Relaxed structures: Nb3Sb

In Nb3Sb, a fraction x of the Sb atoms was replaced by Bi. Every composition used one cell of 8 atoms with 2 of these sites, and the atoms and the lattice relaxed.

Nb3Sb (Pm-3n), relaxed in SCAN (VASP):
{"group": "Pm-3n", "cell": {"a": 5.291}, "sites": [["Nb", "6c", 0, 0.5, 0.25], ["Sb", "2a", 0, 0, 0]]}

Nb3Sb (Pm-3n), relaxed in MS1 (VASP):
{"group": "Pm-3n", "cell": {"a": 5.26}, "sites": [["Nb", "6c", 0, 0.5, 0.25], ["Sb", "2a", 0, 0, 0]]}

Nb6BiSb (Pm-3), relaxed in r2SCAN (VASP):
{"group": "Pm-3", "cell": {"a": 5.316}, "sites": [["Bi", "1a", 0, 0, 0], ["Nb", "6f", 0, 0.5, 0.2531], ["Sb", "1b", 0.5, 0.5, 0.5]]}

Nb6BiSb (Pm-3), relaxed in LDA (GPAW):
{"group": "Pm-3", "cell": {"a": 5.227}, "sites": [["Bi", "1a", 0, 0, 0], ["Nb", "6f", 0, 0.5, 0.2527], ["Sb", "1b", 0.5, 0.5, 0.5]]}

Nb6BiSb (Pm-3), relaxed in SCAN (VASP):
{"group": "Pm-3", "cell": {"a": 5.327}, "sites": [["Bi", "1a", 0, 0, 0], ["Nb", "6f", 0, 0.5, 0.2536], ["Sb", "1b", 0.5, 0.5, 0.5]]}

Nb6BiSb (Pm-3), relaxed in MS1 (VASP):
{"group": "Pm-3", "cell": {"a": 5.297}, "sites": [["Bi", "1a", 0, 0, 0], ["Nb", "6f", 0, 0.5, 0.2529], ["Sb", "1b", 0.5, 0.5, 0.5]]}

Nb3Bi (Pm-3n), relaxed in MS1 (VASP):
{"group": "Pm-3n", "cell": {"a": 5.333}, "sites": [["Bi", "2a", 0, 0, 0], ["Nb", "6c", 0, 0.5, 0.25]]}

Nb3Bi (Pm-3n), relaxed in LDA (SIESTA):
{"group": "Pm-3n", "cell": {"a": 5.295}, "sites": [["Bi", "2a", 0, 0, 0], ["Nb", "6c", 0, 0.5, 0.25]]}
